Computed properties of BiInP2 (Cm)

The starting structure is that of GeP (C2/m), with Ge replaced by equal parts of In and Bi in one ordered arrangement.

The geometry is from PBEsol (VASP, 450 eV cutoff) under symmetry constraints. Values from the machine-learned potential PET-OMat-S follow a separate relaxation.

Computing times, on virtual CPUs of a shared server
Method | k-points | One run
PBEsol (VASP) | 7×7×3 | 3.4 min on 6 CPUs
PET-OMat-S | n/a | under 1 s on 1 CPU
One run is the wall time to compute the 12-atom cell from scratch, at fixed geometry with those k-points, plus any analysis of its bands, orbitals and charges, which differs between methods.

A machine-learned potential finds that this structure, once disturbed, distorts and gains at least 78 meV per atom. The formation energy's elemental references include orthorhombic P.

The crystal is monoclinic (Cm). Its primitive cell in fractional coordinates:
a, b, c = 4.043, 7.88, 9.714 Å; α, β, γ = 93.14°, 90°, 104.86°
P 0.0266 0.0532 0.8671
P 0.978 0.9559 0.1714
P 0.3847 0.7693 0.7964
P 0.6124 0.2249 0.2113
P 0.6715 0.3429 0.5415
P 0.3064 0.6128 0.4656
In 0.399 0.7979 0.0572
In 0.7896 0.5792 0.7402
In 0.9006 0.8012 0.3976
Bi 0.6365 0.2729 0.939
Bi 0.2321 0.4643 0.2138
Bi 0.0627 0.1254 0.599

Method | Formation energy (eV/atom) | Volume per atom (Å³)
PBEsol | 0.171 | 24.88
PET-OMat-S | 0.184 | 26.94

It has no band gap in PBEsol.

At 0 K, PET-OMat-S finds a vibration that is very soft or unstable. In PBEsol it is unstable against its elements.